Relaxed structures: AgGa2Se4

In AgGa2Se4, one Ag atom in 4 was replaced by Cu, Cd or In. All runs used one cell of 28 atoms, in which the atoms and the lattice relaxed.

AgGa2Se4 (P-42m), relaxed in r2SCAN:
{"group": "P-42m", "cell": {"a": 5.314, "c": 6.316}, "sites": [["Ag", "1a", 0, 0, 0], ["Ga", "2f", 0, 0.5, 0.5], ["Se", "4n", 0.27, 0.27, 0.2608]]}

AgGa2Se4 (P-42m), relaxed in PBEsol:
{"group": "P-42m", "cell": {"a": 5.266, "c": 6.197}, "sites": [["Ag", "1a", 0, 0, 0], ["Ga", "2f", 0, 0.5, 0.5], ["Se", "4n", 0.2739, 0.2739, 0.2536]]}

Cu substituting for Ag in AgGa2Se4 (P-42m), 1 in 4, relaxed in r2SCAN:
{"group": "I-42m", "cell": {"a": 10.637, "c": 12.318}, "sites": [["Ag", "2b", 0, 0, 0.5], ["Ag", "4c", 0, 0.5, 0], ["Cu", "2a", 0, 0, 0], ["Ga", "16j", 0.0022, 0.2477, 0.2468], ["Se", "8i", 0.1264, 0.1264, 0.8788], ["Se", "8i", 0.1372, 0.1372, 0.3711], ["Se", "16j", 0.1336, 0.3603, 0.6297]]}

Cu substituting for Ag in AgGa2Se4 (P-42m), 1 in 4, relaxed in PBEsol:
{"group": "I-42m", "cell": {"a": 10.537, "c": 12.121}, "sites": [["Ag", "2b", 0, 0, 0.5], ["Ag", "4c", 0, 0.5, 0], ["Cu", "2a", 0, 0, 0], ["Ga", "16j", 0.0024, 0.2475, 0.2475], ["Se", "8i", 0.1278, 0.1278, 0.8811], ["Se", "8i", 0.1395, 0.1395, 0.3754], ["Se", "16j", 0.1357, 0.3587, 0.6263]]}

Cd substituting for Ag in AgGa2Se4 (P-42m), 1 in 4, relaxed in r2SCAN:
{"group": "I-42m", "cell": {"a": 10.726, "c": 12.498}, "sites": [["Ag", "2b", 0, 0, 0.5], ["Ag", "4c", 0, 0.5, 0], ["Cd", "2a", 0, 0, 0], ["Ga", "16j", 0.0002, 0.2499, 0.7526], ["Se", "8i", 0.131, 0.131, 0.3659], ["Se", "8i", 0.1398, 0.1398, 0.8734], ["Se", "16j", 0.1335, 0.3635, 0.6304]]}

Cd substituting for Ag in AgGa2Se4 (P-42m), 1 in 4, relaxed in PBEsol:
{"group": "I-42m", "cell": {"a": 10.634, "c": 12.278}, "sites": [["Ag", "2b", 0, 0, 0.5], ["Ag", "4c", 0, 0.5, 0], ["Cd", "2a", 0, 0, 0], ["Ga", "16j", 0.0003, 0.25, 0.7526], ["Se", "8i", 0.1328, 0.1328, 0.3694], ["Se", "8i", 0.1424, 0.1424, 0.8765], ["Se", "16j", 0.1353, 0.3619, 0.6269]]}

In substituting for Ag in AgGa2Se4 (P-42m), 1 in 4, relaxed in r2SCAN:
{"group": "I-42m", "cell": {"a": 10.822, "c": 12.276}, "sites": [["Ag", "2b", 0, 0, 0.5], ["Ag", "4c", 0, 0.5, 0], ["Ga", "16j", 0.0036, 0.2512, 0.2476], ["In", "2a", 0, 0, 0], ["Se", "8i", 0.1322, 0.1322, 0.3666], ["Se", "8i", 0.139, 0.139, 0.8766], ["Se", "16j", 0.1322, 0.3613, 0.6297]]}

In substituting for Ag in AgGa2Se4 (P-42m), 1 in 4, relaxed in PBEsol:
{"group": "I-42m", "cell": {"a": 10.731, "c": 12.066}, "sites": [["Ag", "2b", 0, 0, 0.5], ["Ag", "4c", 0, 0.5, 0], ["Ga", "16j", 0.0031, 0.2512, 0.2483], ["In", "2a", 0, 0, 0], ["Se", "8i", 0.1343, 0.1343, 0.3708], ["Se", "8i", 0.142, 0.142, 0.8784], ["Se", "16j", 0.1345, 0.3603, 0.6261]]}
